Crystal record: BaV4P4 (Cmce)

The starting structure is that of Ba5P4 (Cmce), with the Ba on one of its sites replaced by V.

VASP relaxed the atoms and the lattice in PBE, with PBE PAW potentials (P, V_pv, Ba_sv_GW), a 520 eV cutoff, Gaussian smearing of 0.1 eV and 4×4×4 k-points along the computed cell's own vectors. The spins are collinear and spin–orbit coupling is left out, so no moment has an orbital part. An atom's moment is the part within a sphere round it, so the atoms' moments needn't add up to the cell's. In a test, such moments on V to Ni lay typically 0.2 to 0.4 μB from measured ordered moments. In a test, a search of spin orders like the one below ended with antiparallel spins for three in four known antiferromagnets, and with parallel ones for seven in eight ferromagnets.

Computing times, on virtual CPUs of a shared server
Method | k-points | Work | Runs | Total CPU time
PBE (VASP) | 4×4×4 | 1 cell of 18 atoms, relaxed | 12 | 6 h
A total includes any relaxation, mostly from another method's geometry, and further runs for band edges, spin states, other properties or references, whose cells and meshes can differ.

A machine-learned potential finds that the relaxed structure, once disturbed, distorts and gains about 556 meV per atom or more. The PBE formation energy is against the pure elements, each relaxed by the same method, and has no fitted corrections. In a test on known compounds, such values lay typically 0.05 eV per atom from measured enthalpies, and over 0.18 in one case of ten. It doesn't show whether the crystal is stable against other compounds.

The crystal is orthorhombic (Cmce). Its 18-atom cell in fractional coordinates:
a, b, c = 7.323, 7.323, 7.044 Å; α, β, γ = 90°, 90°, 58.49°
P 0.777 0.777 0.5
P 0.277 0.277 0
P 0.223 0.223 0.5
P 0.723 0.723 0
P 0.1208 0.8792 0.884
P 0.8792 0.1208 0.116
P 0.3792 0.6208 0.384
P 0.6208 0.3792 0.616
V 0.2252 0.5109 0.6565
V 0.5109 0.2252 0.3435
V 0.0109 0.7252 0.1565
V 0.7252 0.0109 0.8435
V 0.7748 0.4891 0.3435
V 0.4891 0.7748 0.6565
V 0.9891 0.2748 0.8435
V 0.2748 0.9891 0.1565
Ba 0 0 0.5
Ba 0.5 0.5 0

Spin moments in μB, in the same order of atoms:
PBE: −0.05 0.05 −0.05 0.05 0.07 0.07 −0.07 −0.07 1.78 1.78 −1.78 −1.78 1.78 1.78 −1.78 −1.78 0.00 0.00

Property | Method and value
Net spin moment of the 18-atom cell | PBE gives 0.00 μB
Formation energy | PBE gives 0.013 eV/atom
Volume | PBE gives 17.89 Å³ per atom

In PBE the state given has antiparallel spins that cancel, and no gap or one of under 0.1 eV. Its spins started with sizes of 2.5 μB on V. The crystal was first relaxed from a start with parallel spins, and two other patterns of signs were then tried at that geometry. The lower lay 32 meV per atom of V below the first state, so it was relaxed in its turn and is the one given. The first had parallel spins, with a net moment of 16.82 μB for this cell. An order that wasn't tried may lie lower. The relaxation kept the symmetry of the atoms and their starting spins. Any distortions of under 0.02 Å were then averaged out.